Crystal record: InGa3BAs5 (R3m)

This crystal was built from InGa3BSb5 (R3m; itself made from InGa4Sb5 by substitution) by replacing Sb by As.

Structure relaxed by r2SCAN in a DFT program. Relaxed separately: PBEsol and the machine-learned potential PET-OMat-S.

Computing times, on virtual CPUs of a shared AMD EPYC server
Method | k-points | One run
r2SCAN | 9×9×9 | 4.1 min on 1 CPU
PBEsol | 9×9×9 | 2.2 min on 1 CPU
r2SCAN+SOC | 9×9×9 | 2.4 min on 4 CPUs
HSE06 | 9×9×9 | 2.2 min on 16 CPUs
HSE03 | 9×9×9 | 2.3 min on 16 CPUs
PET-OMat-S | n/a | under 1 s on 1 CPU
One run is the wall time to compute the 10-atom cell from scratch, at fixed geometry with those k-points, plus any analysis of its bands, orbitals and charges, which differs between methods.

The density of states is a broadened average over interpolated bands, and can be 20% or more from the value at the Fermi level itself.

Property | Method and value
Formation energy (eV/atom) | r2SCAN gives −0.208, PBEsol gives −0.074, PET-OMat-S gives −0.087
Volume per atom (Å³) | r2SCAN gives 22.06, PBEsol gives 21.86, PET-OMat-S gives 22.89
Bulk modulus (GPa) | PET-OMat-S gives 62
Density of states at E_F (states/eV per atom) | r2SCAN gives 0.03, PBEsol gives 0.03
Highest phonon at Γ (cm⁻¹) | r2SCAN gives 633, PBEsol gives 611, PET-OMat-S gives 602

It has no band gap in r2SCAN, and the states at the Fermi level are mainly As p. It has none in HSE03 either.

At 0 K, r2SCAN finds no imaginary vibration at the zone centre.

data_InGa3BAs5
_symmetry_space_group_name_H-M 'R3m'
_symmetry_Int_Tables_number 160
_cell_length_a 3.954
_cell_length_b 3.954
_cell_length_c 48.884
_cell_angle_alpha 90
_cell_angle_beta 90
_cell_angle_gamma 120
loop_
_atom_site_label
_atom_site_fract_x
_atom_site_fract_y
_atom_site_fract_z
B1 0 0 0.4025
Ga1 0 0 0.0062
Ga2 0 0 0.7955
Ga3 0 0 0.196
In1 0 0 0.602
As1 0 0 0.0563
As2 0 0 0.4448
As3 0 0 0.8454
As4 0 0 0.2457
As5 0 0 0.6555